Orthorhombic CrFeAs2 from first principles

The starting structure is that of MnP (Pnma), with P replaced by As and Mn replaced by equal parts of Cr and Fe in one ordered arrangement.

VASP relaxed the cell in PBEsol, with PBE PAW potentials (Cr_pv, Fe, As), a 500 eV cutoff, Gaussian smearing of 0.1 eV. A copy was also relaxed with the machine-learned potential SevenNet-l3i5.

Computing times, on virtual CPUs of a shared server
Method | k-points | One run
PBEsol (VASP) | 11×6×6 | 3.7 min on 6 CPUs
SevenNet-l3i5 | n/a | 1 s on 1 CPU
One run is the wall time to compute the 8-atom cell from scratch, at fixed geometry with those k-points, plus any analysis of its bands, orbitals and charges, which differs between methods.

The density of states is a broadened average over interpolated bands, and can be 20% or more from the value at the Fermi level itself. The orbitals' densities at the program's own Fermi level add up to more than the PBEsol density of states. Two such values in three are over 10% too low, and some by half. The spins were started parallel, and another order may lie lower.

Property | Method and value
Formation energy (eV/atom) | PBEsol gives −0.251, SevenNet-l3i5 gives −0.243
Spin moment per atom (μB) | PBEsol gives 0.53
Volume per atom (Å³) | PBEsol gives 13.44, SevenNet-l3i5 gives 14.16
Bulk modulus (GPa) | SevenNet-l3i5 gives 143
Density of states at E_F (states/eV per atom) | PBEsol gives 0.58

It has no band gap in PBEsol, and the states at the Fermi level are mainly Cr d and Fe d. Local-orbital LDA in the program CP2K disagrees on the density of states at E_F, giving 1.67 states/eV per atom.

A sample of this composition has been made, with a cell that fits Pnma (Selte et al., 1979).

At 0 K, SevenNet-l3i5 finds no imaginary vibration in a supercell of 32 atoms.

data_CrFeAs2
_symmetry_space_group_name_H-M 'Pmc21'
_symmetry_Int_Tables_number 26
_cell_length_a 3.227
_cell_length_b 6.045
_cell_length_c 5.51
_cell_angle_alpha 90
_cell_angle_beta 90
_cell_angle_gamma 90
loop_
_atom_site_label
_atom_site_fract_x
_atom_site_fract_y
_atom_site_fract_z
Cr1 0 0.0528 0.5046
Fe1 0.5 0.4428 0.494
As1 0.5 0.1844 0.8045
As2 0 0.3283 0.1969